Relaxed structures: TiIrZnAl

A uniaxial stress strained TiIrZnAl along [111]. Positive strain is tensile. The atoms and the rest of the lattice relaxed, so that the only stress is the imposed one.

TiIrZnAl (F-43m), relaxed in MS0 (VASP):
{"group": "F-43m", "cell": {"a": 6.108}, "sites": [["Al", "4b", 0, 0, 0.5], ["Ir", "4c", 0.25, 0.25, 0.25], ["Ti", "4a", 0, 0, 0], ["Zn", "4d", 0.25, 0.25, 0.75]]}

TiIrZnAl (F-43m), -1% uniaxial strain along [111], relaxed in r2SCAN (VASP):
{"group": "R3m", "cell": {"a": 4.337, "c": 10.494}, "sites": [["Al", "3a", 0, 0, 0.5001], ["Ir", "3a", 0, 0, 0.2501], ["Ti", "3a", 0, 0, 0.0004], ["Zn", "3a", 0, 0, 0.7495]]}

TiIrZnAl (F-43m), -1% uniaxial strain along [111], relaxed in PBEsol (Quantum ESPRESSO):
{"group": "R3m", "cell": {"a": 4.318, "c": 10.446}, "sites": [["Al", "3a", 0, 0, 0.5001], ["Ir", "3a", 0, 0, 0.25], ["Ti", "3a", 0, 0, 0.0004], ["Zn", "3a", 0, 0, 0.7495]]}

TiIrZnAl (F-43m), -1% uniaxial strain along [111], relaxed in MS0 (VASP):
{"group": "R3m", "cell": {"a": 4.328, "c": 10.472}, "sites": [["Al", "3a", 0, 0, 0.5001], ["Ir", "3a", 0, 0, 0.25], ["Ti", "3a", 0, 0, 0.0003], ["Zn", "3a", 0, 0, 0.7496]]}

TiIrZnAl (F-43m), -2% uniaxial strain along [111], relaxed in r2SCAN (VASP):
{"group": "R3m", "cell": {"a": 4.347, "c": 10.388}, "sites": [["Al", "3a", 0, 0, 0.5002], ["Ir", "3a", 0, 0, 0.2502], ["Ti", "3a", 0, 0, 0.0007], ["Zn", "3a", 0, 0, 0.749]]}

TiIrZnAl (F-43m), -2% uniaxial strain along [111], relaxed in PBEsol (Quantum ESPRESSO):
{"group": "R3m", "cell": {"a": 4.328, "c": 10.341}, "sites": [["Al", "3a", 0, 0, 0.5002], ["Ir", "3a", 0, 0, 0.2501], ["Ti", "3a", 0, 0, 0.0007], ["Zn", "3a", 0, 0, 0.749]]}

TiIrZnAl (F-43m), -2% uniaxial strain along [111], relaxed in MS0 (VASP):
{"group": "R3m", "cell": {"a": 4.336, "c": 10.366}, "sites": [["Al", "3a", 0, 0, 0.5002], ["Ir", "3a", 0, 0, 0.2502], ["Ti", "3a", 0, 0, 0.0007], ["Zn", "3a", 0, 0, 0.7489]]}

TiIrZnAl (F-43m), -3% uniaxial strain along [111], relaxed in r2SCAN (VASP):
{"group": "R3m", "cell": {"a": 4.357, "c": 10.282}, "sites": [["Al", "3a", 0, 0, 0.4997], ["Ir", "3a", 0, 0, 0.7498], ["Ti", "3a", 0, 0, 0.999], ["Zn", "3a", 0, 0, 0.2515]]}

TiIrZnAl (F-43m), -3% uniaxial strain along [111], relaxed in PBEsol (Quantum ESPRESSO):
{"group": "R3m", "cell": {"a": 4.339, "c": 10.235}, "sites": [["Al", "3a", 0, 0, 0.5004], ["Ir", "3a", 0, 0, 0.2501], ["Ti", "3a", 0, 0, 0.001], ["Zn", "3a", 0, 0, 0.7486]]}

TiIrZnAl (F-43m), -3% uniaxial strain along [111], relaxed in MS0 (VASP):
{"group": "R3m", "cell": {"a": 4.345, "c": 10.261}, "sites": [["Al", "3a", 0, 0, 0.5004], ["Ir", "3a", 0, 0, 0.2505], ["Ti", "3a", 0, 0, 0.001], ["Zn", "3a", 0, 0, 0.7481]]}

TiIrZnAl (F-43m), -3% uniaxial strain along [111], other dimensions held, relaxed in r2SCAN (VASP):
{"group": "R3m", "cell": {"a": 4.327, "c": 10.282}, "sites": [["Al", "3a", 0, 0, 0.4997], ["Ir", "3a", 0, 0, 0.7497], ["Ti", "3a", 0, 0, 0.9992], ["Zn", "3a", 0, 0, 0.2513]]}

TiIrZnAl (F-43m), -3% uniaxial strain along [111], other dimensions held, relaxed in PBEsol (Quantum ESPRESSO):
{"group": "R3m", "cell": {"a": 4.308, "c": 10.235}, "sites": [["Al", "3a", 0, 0, 0.5004], ["Ir", "3a", 0, 0, 0.2501], ["Ti", "3a", 0, 0, 0.0007], ["Zn", "3a", 0, 0, 0.7488]]}

TiIrZnAl (F-43m), -3% uniaxial strain along [111], other dimensions held, relaxed in MS0 (VASP):
{"group": "R3m", "cell": {"a": 4.318, "c": 10.261}, "sites": [["Al", "3a", 0, 0, 0.5005], ["Ir", "3a", 0, 0, 0.2506], ["Ti", "3a", 0, 0, 0.0009], ["Zn", "3a", 0, 0, 0.7481]]}
